Crystal record: Ge2SeTe (Pm)

This crystal was built from Ge2SeTe (R3m) by rearranging the Se and Te atoms into a pattern of space group Pm.

r2SCAN+rVV10: meta-GGA DFT (VASP), gave the structure
HSE06: hybrid DFT (VASP), at the r2SCAN+rVV10 geometry
rev-vdW-DF2: plane-wave DFT (VASP), relaxed for itself
mTASK: meta-GGA DFT (VASP), at the r2SCAN+rVV10 geometry

Computing times, on virtual CPUs of a shared AMD EPYC server
Method | k-points | One run
r2SCAN+rVV10 (VASP) | 4×6×3 | 4 min on 4 CPUs
rev-vdW-DF2 (VASP) | 4×6×3 | 1.8 min on 4 CPUs
LAK (VASP) | 4×6×3 | 5.6 min on 1 CPU
mTASK (VASP) | 4×6×3 | 37 min on 1 CPU
HSE06 (VASP) | 2×3×2 | 2.3 min on 8 CPUs
One run is the wall time to compute the 8-atom cell from scratch, at fixed geometry with those k-points, plus any analysis of its bands, orbitals and charges, which differs between methods.

Spin-orbit coupling is left out of the properties listed below, though the crystal holds Te. Optical values are for the mean permittivity over polarisations, from direct transitions, broadened by 0.1 eV or more, and lack excitons, local fields and phonons. They have a k-mesh of their own (6×10×4), which can leave them a few per cent off. For HSE06 they come from the transitions of r2SCAN+rVV10, all moved by the difference between the direct gaps, which can jump by a few tenths of an eV where that gap changes its k-point or its bands. The onset of absorption is not the band gap. In tests on known crystals, it was typically 23% too low in PBEsol and 8% too low in r2SCAN, but 9% too high with the hybrid HSE06. mTASK is a more strongly nonlocal form of the meta-GGA TASK, made for the gaps of low-dimensional materials.

Monoclinic, Pm (No. 6), with a = 6.736 Å, b = 3.950 Å, c = 8.361 Å, β = 104.7°
Ge 1a (0.998, 0, 0.008), 1b (0.508, 1/2, 0.015), 1b (0.343, 1/2, 0.478), 1a (0.808, 0, 0.483)
Se 1a (0.619, 0, 0.856), 1a (0.434, 0, 0.304)
Te 1b (0.108, 1/2, 0.817), 1b (0.935, 1/2, 0.299)

Property | Method and value
Band gap (eV) | r2SCAN+rVV10 gives 0.04, HSE06 gives 0.21, rev-vdW-DF2 gives 0.08, mTASK gives 0.39
Formation energy (eV/atom) | r2SCAN+rVV10 gives −0.069, rev-vdW-DF2 gives −0.122
Volume per atom (Å³) | r2SCAN+rVV10 gives 26.90, rev-vdW-DF2 gives 26.91
Onset of strong absorption (10 per μm), in eV | r2SCAN+rVV10 gives 1.13, HSE06 gives 1.15, rev-vdW-DF2 gives 0.88
Reflectance at 589 nm (%) | r2SCAN+rVV10 gives 44.8, HSE06 gives 42.9, rev-vdW-DF2 gives 52.8
Refractive index at 589 nm | r2SCAN+rVV10 gives 4.55, HSE06 gives 4.42, rev-vdW-DF2 gives 5.14

A sample of this composition has been made, with a cell that fits R3m (Shekhawat et al., 2021).